Relaxed structures: CaCd2P2

In CaCd2P2, one Cd atom in 12 was replaced by Li, Al or Zn. All runs used one cell of 30 atoms, in which the atoms and the lattice relaxed.

Li substituting for Cd in CaCd2P2 (P-3m1), 1 in 12, relaxed in PBEsol (Quantum ESPRESSO):
{"group": "P31m", "cell": {"a": 7.328, "c": 13.836}, "sites": [["Ca", "3c", 0, 0.6665, 0.0031], ["Ca", "3c", 0, 0.6675, 0.495], ["Cd", "1a", 0, 0, 0.8191], ["Cd", "2b", "1/3", "2/3", 0.3228], ["Cd", "2b", "1/3", "2/3", 0.8186], ["Cd", "3c", 0, 0.3258, 0.1859], ["Cd", "3c", 0, 0.3337, 0.6795], ["Li", "1a", 0, 0, 0.3146], ["P", "1a", 0, 0, 0.1174], ["P", "1a", 0, 0, 0.6189], ["P", "2b", "1/3", "2/3", 0.1211], ["P", "2b", "1/3", "2/3", 0.6177], ["P", "3c", 0, 0.3261, 0.3789], ["P", "3c", 0, 0.3337, 0.8808]]}

Al substituting for Cd in CaCd2P2 (P-3m1), 1 in 12, spin-polarized, relaxed in PBEsol (Quantum ESPRESSO):
{"group": "P31m", "cell": {"a": 7.395, "c": 13.702}, "sites": [["Al", "1a", 0, 0, 0.3149], ["Ca", "3c", 0, 0.6616, 0.5017], ["Ca", "3c", 0, 0.6669, 0.0001], ["Cd", "1a", 0, 0, 0.8193], ["Cd", "2b", "1/3", "2/3", 0.3223], ["Cd", "2b", "1/3", "2/3", 0.8211], ["Cd", "3c", 0, 0.3319, 0.6802], ["Cd", "3c", 0, 0.3406, 0.178], ["P", "1a", 0, 0, 0.1342], ["P", "1a", 0, 0, 0.6174], ["P", "2b", "1/3", "2/3", 0.1188], ["P", "2b", "1/3", "2/3", 0.6192], ["P", "3c", 0, 0.3093, 0.3753], ["P", "3c", 0, 0.3327, 0.8819]]}

Zn substituting for Cd in CaCd2P2 (P-3m1), 1 in 12, relaxed in PBEsol (Quantum ESPRESSO):
{"group": "P31m", "cell": {"a": 7.326, "c": 13.833}, "sites": [["Ca", "3c", 0, 0.6648, 0.499], ["Ca", "3c", 0, 0.6681, 0.0015], ["Cd", "1a", 0, 0, 0.8187], ["Cd", "2b", "1/3", "2/3", 0.3201], ["Cd", "2b", "1/3", "2/3", 0.8195], ["Cd", "3c", 0, 0.3326, 0.1818], ["Cd", "3c", 0, 0.3331, 0.6808], ["P", "1a", 0, 0, 0.1249], ["P", "1a", 0, 0, 0.6176], ["P", "2b", "1/3", "2/3", 0.1191], ["P", "2b", "1/3", "2/3", 0.6177], ["P", "3c", 0, 0.3175, 0.3776], ["P", "3c", 0, 0.3334, 0.8814], ["Zn", "1a", 0, 0, 0.3198]]}
